Orthorhombic Cd8S5SeTe2 from first principles

The starting structure is that of CdS (F-43m), with 1/8 of the S replaced by Se and 1/4 of the S replaced by Te in one ordered arrangement.

How was it computed?
We optimised the atoms and lattice with plane-wave r2SCAN in VASP, keeping the symmetry. We then ran the hybrid HSE06 (VASP) on the result. For comparison we relaxed it with PBEsol (VASP).

Computing times, on virtual CPUs of a shared Intel Xeon server
Method | k-points | One run
r2SCAN (VASP) | 7×4×3 | not given
r2SCAN (GPAW) | 7×4×3 | 17 min on 8 CPUs
PBEsol (VASP) | 7×4×3 | not given
mTASK (VASP) | 7×4×3 | not given
HSE06 (VASP) | 4×2×2 | not given
One run is the wall time to compute the 16-atom cell from scratch, at fixed geometry with those k-points, plus any analysis of its bands, orbitals and charges, which differs between methods.

Spin-orbit coupling is left out of the properties listed below, though the crystal holds Te. The formation energy's elemental references include the S8 molecule.

Where are the atoms?
data_Cd8S5SeTe2
_symmetry_space_group_name_H-M 'Pmm2'
_symmetry_Int_Tables_number 25
_cell_length_a 4.325
_cell_length_b 8.652
_cell_length_c 12.046
_cell_angle_alpha 90
_cell_angle_beta 90
_cell_angle_gamma 90
loop_
_atom_site_label
_atom_site_fract_x
_atom_site_fract_y
_atom_site_fract_z
S1 0 0.2528 0.6283
S2 0.5 0 0.858
S3 0.5 0.5 0.8583
S4 0.5 0.5 0.3927
Se1 0.5 0 0.3905
Cd1 0 0 0.9753
Cd2 0.5 0.2581 0.2691
Cd3 0 0 0.5174
Cd4 0 0.5 0.5094
Cd5 0.5 0.2507 0.743
Cd6 0 0.5 0.9739
Te1 0 0.2514 0.1219

What is known of its stability?
At 0 K, the machine-learned potential SevenNet-0 finds no imaginary vibration in a supercell of 32 atoms.

What does the calculation predict?
Method | Band gap (eV) | Formation energy (eV/atom) | Volume per atom (Å³) | Harmonic-mean electron mass (m_e)
r2SCAN | 0.95 | −0.708 | 28.17 | 0.117
HSE06 | 1.40 | n/a | n/a | n/a
PBEsol | 0.46 | −0.529 | 27.43 | 0.070

In r2SCAN the gap is direct; the conduction edge is mainly Cd s and S s. mTASK in the program VASP disagrees on the band gap, giving 2.11 eV.